Crystal record: Ba2CoMnO5 (Ima2)

The starting structure is that of Ca2MnAlO5 (Ima2), with Al replaced by Co, and Ca replaced by Ba.

VASP relaxed the atoms and the lattice in PBE+U, with PBE PAW potentials (O, Mn_pv, Co, Ba_sv_GW), a 520 eV cutoff, Gaussian smearing of 0.05 eV, U = 3.9 eV on Mn d, U = 3.32 eV on Co d and 4×4×4 k-points along the computed cell's own vectors. r2SCAN was run once at that geometry, with no U, from the same starting spins. The spins are collinear and spin–orbit coupling is left out, so no moment has an orbital part. An atom's moment is the part within a sphere round it, so the atoms' moments needn't add up to the cell's. In a test, such moments on V to Ni lay typically 0.2 to 0.4 μB from measured ordered moments. In a test, a search of spin orders like the one below ended with antiparallel spins for three in four known antiferromagnets, and with parallel ones for seven in eight ferromagnets.

Computing times, on virtual CPUs of a shared Intel Xeon server
Method | k-points | Work | Runs | Total CPU time
PBE+U (VASP) | 4×4×4 | 1 cell of 18 atoms, relaxed | 37 | 27 h
r2SCAN (VASP) | 4×4×4 | 1 cell of 18 atoms, fixed geometry | 1 | 3.8 h
A total includes any relaxation, mostly from another method's geometry, and further runs for band edges, spin states, other properties or references, whose cells and meshes can differ.

The PBE+U formation energy is against the pure elements, each relaxed by the same method but with no U on Mn or Co. It includes the fitted corrections of Wang et al. (2021) that the Materials Project uses: −0.687 eV for each O, −1.668 eV for each Mn and −1.638 eV for each Co. In a test on known compounds, such values lay typically 0.05 eV per atom from measured enthalpies, and over 0.18 in one case of ten. It doesn't show whether the crystal is stable against other compounds.

Net spin moment of the 18-atom cell: PBE+U gives 0.00 μB, r2SCAN gives 0.05 μB
Formation energy: PBE+U gives −2.343 eV/atom
Volume: PBE+U gives 14.83 Å³ per atom

In PBE+U the state given has antiparallel spins that cancel, and a gap at the computed k-points. Its spins started with sizes of 5 μB on Mn and 0.6 μB on Co. The crystal was first relaxed from a start with parallel spins, and two other patterns of signs were then tried at that geometry. The lower lay 131 meV per atom of Co or Mn below the first state, so it was relaxed in its turn and is the one given. The first had parallel spins, with a net moment of 12.74 μB for this cell. An order that wasn't tried may lie lower. The relaxation kept the symmetry of the atoms and their starting spins. Any distortions of under 0.02 Å were then averaged out.

The crystal is orthorhombic (Ima2). Its 18-atom cell in extended XYZ format, in Å:
18
Lattice="0 0 5.6834 0 5.7194 0 -8.2133 2.8597 2.8417" pbc="T T T"
O -4.094 4.29 1.49
O -4.094 4.29 4.332
O -2.337 6.015 2.911
O -5.806 2.522 5.753
O -2.337 2.564 5.753
O -5.806 6.057 2.911
O -8.125 4.29 4.332
O -0.117 4.29 1.49
O -0.117 4.29 4.332
O -8.125 4.29 7.174
Mn -0.061 5.724 2.911
Mn -0.061 2.855 0.07
Co -4.087 3.073 5.753
Co -4.087 5.507 2.911
Ba -2.002 5.674 5.753
Ba -6.226 5.673 5.753
Ba -6.226 2.906 2.911
Ba -2.002 2.905 2.911

Spin moments in μB, in the same order of atoms:
PBE+U: 0.00 0.00 −0.16 0.24 0.16 −0.24 0.00 0.00 0.00 0.00 3.86 −3.86 2.79 −2.79 0.00 0.00 0.00 0.00
r2SCAN: 0.00 0.00 −0.18 0.28 0.18 −0.28 0.00 0.00 0.00 0.00 3.71 −3.66 2.70 −2.70 0.00 0.00 0.00 0.00